Sc2Cd (P63/mmc)

This crystal was derived from Sc2Sn (P63/mmc) by replacing Sn by Cd.

Structure relaxed by r2SCAN in our DFT code. Relaxed separately: the hybrid HSE06 (our DFT code), PBEsol (our DFT code) and the hybrid HSE12+SOC (our DFT code).

Computing times, on virtual CPUs of a shared AMD EPYC server
Method | k-points | One run
r2SCAN (our DFT code) | 9×9×6 | 42 s on 1 CPU
r2SCAN (VASP) | 9×9×6 | not given
PBEsol (our DFT code) | 9×9×6 | 21 s on 1 CPU
r2SCAN+rVV10 (VASP) | 9×9×6 | not given
r2SCAN-L (VASP) | 9×9×6 | not given
HSE06 (our DFT code) | 7×7×5 | 47 s on 4 CPUs
HSE12+SOC (our DFT code) | 7×7×5 | 2 min on 16 CPUs
One run is the wall time to compute the 6-atom cell from scratch, at fixed geometry with those k-points, plus any analysis of its bands, orbitals and charges, which differs between methods.

A machine-learned potential finds that this structure, once disturbed, distorts and gains at least 13 meV per atom. HSE06 tends to make a metal's bands too wide and its moments too large, so a GGA is often nearer to measurement. HSE12+SOC tends to make a metal's bands too wide and its moments too large, so a GGA is often nearer to measurement. HSE12 is a refit of the screened hybrid HSE06, with more exact exchange. The density of states is a broadened average over interpolated bands, and can be 20% or more from the value at the Fermi level itself.

data_Sc2Cd
_symmetry_space_group_name_H-M 'P63/mmc'
_symmetry_Int_Tables_number 194
_cell_length_a 4.961
_cell_length_b 4.961
_cell_length_c 6.402
_cell_angle_alpha 90
_cell_angle_beta 90
_cell_angle_gamma 120
loop_
_atom_site_label
_atom_site_fract_x
_atom_site_fract_y
_atom_site_fract_z
Sc1 0 0 0
Sc2 0.3333 0.6667 0.25
Cd1 0.6667 0.3333 0.25

Property | r2SCAN | HSE06 | PBEsol | HSE12+SOC
Formation energy (eV/atom) | −0.250 | −0.256 | −0.219 | n/a
Volume per atom (Å³) | 22.75 | 22.95 | 22.00 | 22.88
Bulk modulus (GPa) | n/a | 68 | 70 | n/a
Density of states at E_F (states/eV per atom) | 0.55 | 0.23 | 0.83 | 0.17
Shear modulus (GPa) | n/a | 49 | 38 | n/a
Debye temperature from elasticity (K) | n/a | 368 | 322 | n/a

It has no band gap in r2SCAN, and the states at the Fermi level are mainly Sc d. It has none in HSE06 or HSE12+SOC either. The machine-learned potential SevenNet-l3i5 disagrees on the shear modulus, giving 16 GPa.

At 0 K, r2SCAN finds no imaginary vibration at the zone centre, though the machine-learned potential SevenNet-l3i5 finds a vibration that is very soft or unstable.